Crystal record: Ta4Pt5 (I4/mmm)

Ta4Pt5 was built from Ta4Co5 (I4/mmm) by replacing Co by Pt.

How was it computed?
VASP relaxed the cell in r2SCAN, with PBE PAW potentials (Ta_pv, Pt), a 500 eV cutoff, Gaussian smearing of 0.1 eV. That geometry also served for the hybrid HSE06 (VASP). A copy was also relaxed with the machine-learned potential PET-OMat-S.

Computing times, on virtual CPUs of a shared Intel Xeon server
Method | k-points | One run
r2SCAN (VASP) | 8×8×8 | not given
r2SCAN (GPAW) | 8×8×8 | 7.8 min on 8 CPUs
SCAN (VASP) | 8×8×8 | not given
MS-PBEl (VASP) | 8×8×8 | not given
HSE06 (VASP) | 8×8×8 | not given
PET-OMat-S | n/a | under 1 s on 1 CPU
One run is the wall time to compute the 9-atom cell from scratch, at fixed geometry with those k-points, plus any analysis of its bands, orbitals and charges, which differs between methods. HSE06 (VASP) takes its exact exchange from every second k-point along each axis.

HSE06 tends to make a metal's bands too wide and its moments too large, so a GGA is often nearer to measurement. The density of states is a broadened average over interpolated bands, and can be 20% or more from the value at the Fermi level itself.

What does the calculation predict?
Formation energy (eV/atom): r2SCAN gives −0.546, PET-OMat-S gives −0.545
Volume per atom (Å³): r2SCAN gives 16.30, PET-OMat-S gives 16.54
Bulk modulus (GPa): PET-OMat-S gives 229
Density of states at E_F (states/eV per atom): r2SCAN gives 0.90, HSE06 gives 0.69

It has no band gap in r2SCAN, and the states at the Fermi level are mainly Ta d and Pt d. It has none in HSE06 either. The force field EAM has no result, as it relaxes the crystal to another structure.

What is known of its stability?
At 0 K, PET-OMat-S finds no imaginary vibration in a supercell of 72 atoms.

Where are the atoms?
The crystal is tetragonal (I4/mmm). Its primitive cell in fractional coordinates:
a, b, c = 6.465, 6.465, 6.465 Å; α, β, γ = 95.09°, 95.09°, 145.34°
Pt 0 0 0
Pt 0.3309 0.3309 0.6618
Pt 0.6691 0.6691 0.3382
Pt 0.3309 0.6691 0
Pt 0.6691 0.3309 0
Ta 0 0.3254 0.3254
Ta 0 0.6746 0.6746
Ta 0.3254 0 0.3254
Ta 0.6746 0 0.6746